Relaxed structures: ZnO

In ZnO, a fraction x of the O atoms was replaced by S. Every composition used one cell of 8 atoms with 4 of these sites, and the atoms and the lattice relaxed.

Zn4SO3 (Pm-3m), unstable to distortion according to a learned potential, relaxed in PBEsol (Quantum ESPRESSO):
{"group": "Pm-3m", "cell": {"a": 4.486}, "sites": [["O", "3d", 0, 0, 0.5], ["S", "1b", 0.5, 0.5, 0.5], ["Zn", "1a", 0, 0, 0], ["Zn", "3c", 0, 0.5, 0.5]]}

Zn4S3O (Pm-3m), unstable to distortion according to a learned potential, relaxed in PBEsol (Quantum ESPRESSO):
{"group": "Pm-3m", "cell": {"a": 4.859}, "sites": [["O", "1a", 0, 0, 0], ["S", "3c", 0, 0.5, 0.5], ["Zn", "1b", 0.5, 0.5, 0.5], ["Zn", "3d", 0, 0, 0.5]]}
